Relaxed structures: CdHfF6

In CdHfF6, every Hf atom was replaced by Zr or Sn. Each began in the structure of CdHfF6, and the atoms and the lattice relaxed within its symmetry.

CdHfF6 (R-3), relaxed in r2SCAN (VASP) (doubtful: it relaxed to a cell whose proportions differ from the given one's by over 8%):
{"group": "R-3", "cell": {"a": 5.43, "c": 14.961}, "sites": [["Cd", "3a", 0, 0, 0], ["F", "18f", 0.0193, 0.3872, 0.2443], ["Hf", "3b", 0, 0, 0.5]]}

CdHfF6 (R-3), relaxed in MS-B86bl (VASP):
{"group": "R-3", "cell": {"a": 6.025, "c": 14.776}, "sites": [["Cd", "3a", 0, 0, 0], ["F", "18f", 0.0206, 0.5259, 0.2449], ["Hf", "3b", 0, 0, 0.5]]}

CdZrF6 (R-3), relaxed in r2SCAN (VASP):
{"group": "R-3", "cell": {"a": 5.987, "c": 14.689}, "sites": [["Cd", "3a", 0, 0, 0], ["F", "18f", 0.0165, 0.4945, 0.2459], ["Zr", "3b", 0, 0, 0.5]]}

CdSnF6 (R-3), relaxed in r2SCAN (VASP):
{"group": "R-3", "cell": {"a": 5.238, "c": 14.965}, "sites": [["Cd", "3a", 0, 0, 0], ["F", "18f", 0.0082, 0.3108, 0.5774], ["Sn", "3b", 0, 0, 0.5]]}

CdSnF6 (R-3), relaxed in MS-B86bl (VASP):
{"group": "R-3", "cell": {"a": 5.752, "c": 14.756}, "sites": [["Cd", "3a", 0, 0, 0], ["F", "18f", 0.023, 0.6016, 0.2447], ["Sn", "3b", 0, 0, 0.5]]}

CdSnF6 (R-3), relaxed in LDA (SIESTA):
{"group": "R-3", "cell": {"a": 5.015, "c": 14.795}, "sites": [["Cd", "3a", 0, 0, 0], ["F", "18f", 0.0023, 0.6466, 0.088], ["Sn", "3b", 0, 0, 0.5]]}
